Relaxed structures: Ga5Al3N4P4

In Ga5Al3N4P4, one N atom in 12 (site 2 of 4) was replaced by C or As. All runs used one cell of 48 atoms, in which the atoms and the lattice relaxed.

C substituting for N (site 2 of 4) in Ga5Al3N4P4 (R3m), 1 in 12, spin-polarized, relaxed in r2SCAN:
48
Lattice="-0.0001 -6.0556 0 5.2442 3.0279 0 -1.7483 1.0094 23.4185" pbc="T T T"
Ga 1.752 -3.026 0.015
Ga 0 -0.004 0.015
Ga 3.493 0.002 0.015
N 1.776 -3.012 1.93
N 0 -0.032 1.93
N 3.468 0.016 1.93
Ga 1.748 -1.009 2.528
Ga 3.496 2.019 2.528
Ga 0 -4.037 2.578
C 0 -4.037 4.538
N 1.748 -1.009 4.497
N 3.496 2.019 4.497
Al 0 -2.012 4.952
Al 3.49 -2.022 4.952
Al 1.754 1.006 4.952
P 0 -2 7.396
P 3.48 -2.027 7.396
P 1.763 1 7.396
Al 1.737 -3.034 8.423
Al 0 0.013 8.423
Al 3.507 -0.006 8.423
P 1.741 -3.031 10.795
P 0 0.008 10.795
P 3.502 -0.004 10.795
Ga 0 -4.037 11.809
Ga 1.748 -1.009 11.788
Ga 3.496 2.019 11.788
P 0 -4.037 14.124
P 1.748 -1.009 14.11
P 3.496 2.018 14.11
Ga 0 -2.015 15.103
Ga 3.493 -2.021 15.103
Ga 1.751 1.008 15.103
P 0.001 -2.017 17.408
P 3.495 -2.02 17.408
P 1.748 1.01 17.408
Al 1.748 -3.028 18.446
Al 0 0 18.446
Al 3.496 0 18.441
N 1.748 -3.028 20.309
N 0 0 20.309
N 3.496 0 20.304
Ga -0.003 -4.035 20.92
Ga 1.75 -1.008 20.92
Ga 3.496 2.016 20.92
N -0.005 -4.034 22.834
N 1.753 -1.006 22.833
N 3.496 2.013 22.833

C substituting for N (site 2 of 4) in Ga5Al3N4P4 (R3m), 1 in 12, spin-polarized, relaxed in PBEsol:
48
Lattice="0 -6.0334 -0.0001 5.2251 3.0167 -0.0001 -1.7424 1.006 23.4638" pbc="T T T"
Ga 1.745 -3.015 0.013
Ga 0 -0.004 0.013
Ga 3.48 0.002 0.013
N 1.767 -3.002 1.934
N 0 -0.029 1.934
N 3.458 0.014 1.934
Ga 1.742 -1.006 2.524
Ga 3.484 2.011 2.524
Ga 0 -4.022 2.575
C 0 -4.022 4.54
N 1.742 -1.006 4.5
N 3.483 2.011 4.5
Al 0 -2.001 4.942
Al 3.475 -2.016 4.942
Al 1.75 1.001 4.942
P -0.001 -1.991 7.39
P 3.465 -2.021 7.39
P 1.758 0.996 7.39
Al 1.728 -3.024 8.446
Al -0.001 0.016 8.446
Al 3.496 -0.007 8.446
P 1.732 -3.021 10.813
P -0.001 0.011 10.813
P 3.491 -0.004 10.812
Ga -0.001 -4.022 11.846
Ga 1.741 -1.005 11.817
Ga 3.482 2.012 11.817
P 1.741 -1.005 14.132
P 3.483 2.011 14.132
P -0.001 -4.022 14.152
Ga 0 -2.005 15.141
Ga 3.478 -2.014 15.141
Ga 1.745 1.003 15.141
P 0.001 -2.009 17.439
P 3.482 -2.013 17.439
P 1.741 1.006 17.439
Al 1.741 -3.017 18.497
Al 0 0.001 18.497
Al 3.484 0 18.492
N 1.741 -3.017 20.364
N 0 0.001 20.365
N 3.484 0 20.359
Ga -0.003 -4.021 20.965
Ga 1.744 -1.004 20.965
Ga 3.483 2.009 20.965
N -0.005 -4.019 22.884
N 1.746 -1.003 22.883
N 3.483 2.006 22.883

As substituting for N (site 2 of 4) in Ga5Al3N4P4 (R3m), 1 in 12, relaxed in r2SCAN:
48
Lattice="0.0003 -6.1475 -0.0001 5.3241 3.0735 -0.0001 -1.7751 1.0249 23.3013" pbc="T T T"
N 1.816 -3.05 1.873
N 0 -0.048 1.873
N 3.508 0.024 1.873
Ga 0 -4.098 2.321
Ga 1.775 -1.025 2.472
Ga 3.549 2.049 2.472
N 1.775 -1.025 4.496
N 3.549 2.049 4.496
As 0 -4.098 4.645
Al 3.223 -2.238 5.105
Al 0 -1.672 5.105
Al 2.101 0.836 5.105
P 3.513 -2.07 7.455
P 0 -2.007 7.455
P 1.811 1.004 7.456
Al 1.755 -3.085 8.429
Al 0 0.023 8.429
Al 3.569 -0.011 8.429
P 1.757 -3.084 10.782
P 0 0.02 10.782
P 3.566 -0.01 10.781
Ga 1.774 -1.024 11.715
Ga 3.549 2.049 11.715
Ga 0 -4.098 11.771
P 1.775 -1.024 14.045
P 3.549 2.049 14.045
P 0 -4.098 14.083
Ga 3.541 -2.054 15.006
Ga 0 -2.04 15.006
Ga 1.782 1.02 15.006
P 3.548 -2.052 17.323
P 0.002 -2.046 17.323
P 1.775 1.024 17.323
Al 1.774 -3.074 18.304
Al 0 0.001 18.304
Al 3.55 -0.001 18.297
N 1.774 -3.074 20.187
N 0 0.001 20.187
N 3.55 -0.001 20.178
Ga -0.006 -4.095 20.749
Ga 1.78 -1.021 20.748
Ga 3.549 2.042 20.748
N -0.009 -4.093 22.685
N 1.783 -1.02 22.684
N 3.549 2.039 22.684
Ga 0.027 -2.034 23.234
Ga 1.748 1.04 23.234
Ga 3.549 4.068 23.234

As substituting for N (site 2 of 4) in Ga5Al3N4P4 (R3m), 1 in 12, relaxed in PBEsol:
48
Lattice="0.0004 -6.1301 -0.0001 5.309 3.0647 -0.0001 -1.7703 1.0221 23.3191" pbc="T T T"
N 1.809 -3.043 1.88
N 0 -0.045 1.88
N 3.501 0.022 1.88
Ga 0 -4.087 2.337
Ga 1.77 -1.022 2.464
Ga 3.539 2.043 2.464
N 1.77 -1.022 4.485
N 3.539 2.043 4.485
As 0 -4.087 4.676
Al 3.197 -2.241 5.098
Al 0 -1.648 5.098
Al 2.112 0.824 5.098
P 3.501 -2.065 7.443
P 0 -1.999 7.443
P 1.807 1 7.444
Al 1.747 -3.078 8.432
Al -0.001 0.026 8.432
Al 3.561 -0.013 8.432
P 1.747 -3.078 10.784
P -0.001 0.026 10.784
P 3.561 -0.013 10.783
Ga 1.769 -1.021 11.72
Ga 3.538 2.043 11.72
Ga -0.001 -4.086 11.793
P 1.77 -1.021 14.046
P 3.539 2.043 14.046
P -0.001 -4.086 14.098
Ga 3.528 -2.05 15.023
Ga 0 -2.03 15.023
Ga 1.78 1.016 15.023
P 0.002 -2.04 17.332
P 3.537 -2.047 17.332
P 1.771 1.021 17.332
Al 1.769 -3.066 18.33
Al 0 0.001 18.33
Al 3.541 -0.001 18.322
N 1.769 -3.066 20.215
N 0 0.001 20.215
N 3.54 -0.001 20.206
Ga -0.005 -4.083 20.77
Ga 1.775 -1.019 20.768
Ga 3.539 2.037 20.768
N -0.009 -4.081 22.708
N 1.778 -1.017 22.707
N 3.539 2.033 22.707
Ga 0.022 -2.03 23.254
Ga 1.747 1.035 23.254
Ga 3.539 4.061 23.254
